Relaxed structures: Ag

Hydrostatic pressure was applied to Ag. The atoms and the lattice relaxed at each pressure.

Ag (Fm-3m), at 3 GPa, relaxed in LDA (GPAW):
{"group": "Fm-3m", "cell": {"a": 3.973}, "sites": [["Ag", "4a", 0, 0, 0]]}

Ag (Fm-3m), at 3 GPa, relaxed in rSCAN (GPAW):
{"group": "Fm-3m", "cell": {"a": 4.067}, "sites": [["Ag", "4a", 0, 0, 0]]}

Ag (Fm-3m), at 6 GPa, relaxed in LDA (GPAW):
{"group": "Fm-3m", "cell": {"a": 3.949}, "sites": [["Ag", "4a", 0, 0, 0]]}

Ag (Fm-3m), at 6 GPa, relaxed in rSCAN (GPAW):
{"group": "Fm-3m", "cell": {"a": 4.036}, "sites": [["Ag", "4a", 0, 0, 0]]}

Ag (Fm-3m), at 9 GPa, relaxed in LDA (GPAW):
{"group": "Fm-3m", "cell": {"a": 3.927}, "sites": [["Ag", "4a", 0, 0, 0]]}

Ag (Fm-3m), at 9 GPa, relaxed in rSCAN (GPAW):
{"group": "Fm-3m", "cell": {"a": 4.008}, "sites": [["Ag", "4a", 0, 0, 0]]}
